Relaxed structures: Pd2SiGe

Films of Pd2SiGe with (010) faces were cut to different thicknesses. Each has the bulk's composition, and bare surfaces. Indices refer to the conventional cell of the ordered crystal (Pmc21). The in-plane lattice was held at the bulk's, and all atoms relaxed.

The (010) surface of Pd2SiGe (Pmc21), 6.2 Å film, relaxed in r2SCAN (VASP):
8
Lattice="5.6967 0 0 0 3.4979 0 0 0 18.37" pbc="T T F"
Pd 2.773 2.623 6.708
Ge 1.005 0.874 7.088
Si 4.747 2.623 8.013
Pd 2.868 0.874 8.884
Pd 0.02 0.874 9.486
Si 1.899 2.623 10.357
Ge 3.854 0.874 11.282
Pd 5.621 2.623 11.662

The (010) surface of Pd2SiGe (Pmc21), 6.2 Å film, relaxed in PBEsol (Quantum ESPRESSO):
8
Lattice="5.6726 0 0 0 3.4747 0 0 0 18.37" pbc="T T F"
Pd 2.752 2.606 6.712
Ge 0.997 0.869 7.098
Si 4.707 2.606 8.044
Pd 2.889 0.869 8.869
Pd 0.053 0.869 9.501
Si 1.871 2.606 10.326
Ge 3.833 0.869 11.272
Pd 5.588 2.606 11.658

The (010) surface of Pd2SiGe (Pmc21), 12.3 Å film, relaxed in r2SCAN (VASP):
16
Lattice="5.6967 0 0 0 3.4979 0 0 0 24.5349" pbc="T T F"
Pd 2.757 2.623 6.687
Ge 0.961 0.874 7.033
Si 4.744 2.623 7.964
Pd 2.854 0.874 8.86
Pd 0.038 0.874 9.496
Si 1.8 2.623 10.223
Ge 3.905 0.874 11.167
Pd 0.031 2.623 11.893
Pd 2.879 2.623 12.642
Ge 1.056 0.874 13.368
Si 4.648 2.623 14.311
Pd 2.886 0.874 15.039
Pd 0.006 0.874 15.675
Si 1.896 2.623 16.571
Ge 3.81 0.874 17.502
Pd 5.606 2.623 17.848

The (010) surface of Pd2SiGe (Pmc21), 12.3 Å film, relaxed in PBEsol (Quantum ESPRESSO):
16
Lattice="5.6726 0 0 0 3.4747 0 0 0 24.5349" pbc="T T F"
Pd 2.737 2.606 6.718
Ge 0.956 0.869 7.063
Si 4.706 2.606 8.018
Pd 2.867 0.869 8.868
Pd 0.056 0.869 9.531
Si 1.793 2.606 10.232
Ge 3.886 0.869 11.179
Pd 0.017 2.606 11.89
Pd 2.854 2.606 12.644
Ge 1.05 0.869 13.356
Si 4.629 2.606 14.303
Pd 2.892 0.869 15.004
Pd 0.031 0.869 15.667
Si 1.869 2.606 16.517
Ge 3.792 0.869 17.472
Pd 5.573 2.606 17.817

The (010) surface of Pd2SiGe (Pmc21), 18.5 Å film, relaxed in r2SCAN (VASP):
24
Lattice="5.6967 0 0 0 3.4979 0 0 0 30.6999" pbc="T T F"
Pd 2.76 2.623 6.641
Ge 0.946 0.874 6.987
Si 4.739 2.623 7.927
Pd 2.847 0.874 8.814
Pd 0.028 0.874 9.459
Si 1.791 2.623 10.175
Ge 3.886 0.874 11.129
Pd 0.023 2.623 11.852
Pd 2.869 2.623 12.623
Ge 1.044 0.874 13.324
Si 4.665 2.623 14.256
Pd 2.886 0.874 15.011
Pd 0.038 0.874 15.689
Si 1.817 2.623 16.443
Ge 3.892 0.874 17.376
Pd 0.02 2.623 18.077
Pd 2.872 2.623 18.848
Ge 1.038 0.874 19.571
Si 4.64 2.623 20.525
Pd 2.876 0.874 21.241
Pd 5.695 0.874 21.885
Si 1.891 2.623 22.772
Ge 3.795 0.874 23.713
Pd 5.608 2.623 24.059
